Computed properties of HfTaNb2S8 (C2/m)

The starting structure is that of HfS2 (P-3m1), with 1/2 of the Hf replaced by Nb and 1/4 of the Hf replaced by Ta in one ordered arrangement.

Method
The geometry is from r2SCAN+D3(BJ) (our DFT code, 500 eV cutoff) under symmetry constraints. Single-point runs followed with the hybrid HSE06+D3(BJ) (our DFT code). Values from rVV10 (our DFT code) follow a separate relaxation.

Computing times, on virtual CPUs of a shared AMD EPYC server
Method | k-points | One run
r2SCAN+D3(BJ) (our DFT code) | 8×8×8 | 2.1 min on 2 CPUs
r2SCAN+D3(BJ) (VASP) | 8×8×8 | not given
rVV10 (our DFT code) | 8×8×8 | 88 s on 2 CPUs
r2SCAN (our DFT code) | 8×8×8 | 72 s on 2 CPUs
MS0 (VASP) | 8×8×8 | not given
HSE06+D3(BJ) (our DFT code) | 8×8×8 | 90 s on 16 CPUs
One run is the wall time to compute the 12-atom cell from scratch, at fixed geometry with those k-points, plus any analysis of its bands, orbitals and charges, which differs between methods.

The formation energy's elemental references include the S8 molecule. HSE06+D3(BJ) tends to make a metal's bands too wide and its moments too large, so a GGA is often nearer to measurement. The density of states is a broadened average over interpolated bands, and can be 20% or more from the value at the Fermi level itself. The k-mesh alone can make changes of about 3% in the density of states, so its trend here is hardly resolved.

Structure
The crystal is monoclinic (C2/m). Its primitive cell in POSCAR format:
HfTaNb2S8
1.0
0 -3.4285 0
-6.5693 1.7142 -0.0975
-1.1274 1.7142 -10.6587
S Nb Hf Ta
8 2 1 1
Direct
0.8782 0.4923 0.2642
0.1339 0.0407 0.2271
0.3741 0.221 0.5272
0.6259 0.779 0.4728
0.8661 0.9593 0.7729
0.1218 0.5077 0.7358
0.3699 0.7253 0.0146
0.6301 0.2747 0.9854
0.5031 0.7704 0.2357
0.4969 0.2296 0.7643
0 0.5 0.5
0 0 0

Properties
Formation energy (eV/atom): r2SCAN+D3(BJ) gives −1.402, rVV10 gives −1.271
Volume per atom (Å³): r2SCAN+D3(BJ) gives 19.97, rVV10 gives 20.53
Density of states within 0.4 eV of E_F (states/eV per atom): r2SCAN+D3(BJ) gives 0.36, HSE06+D3(BJ) gives 0.28, rVV10 gives 0.39

It has no band gap in r2SCAN+D3(BJ), and the states at the Fermi level are mainly Nb d, S p and Ta d. It has none in HSE06+D3(BJ) either.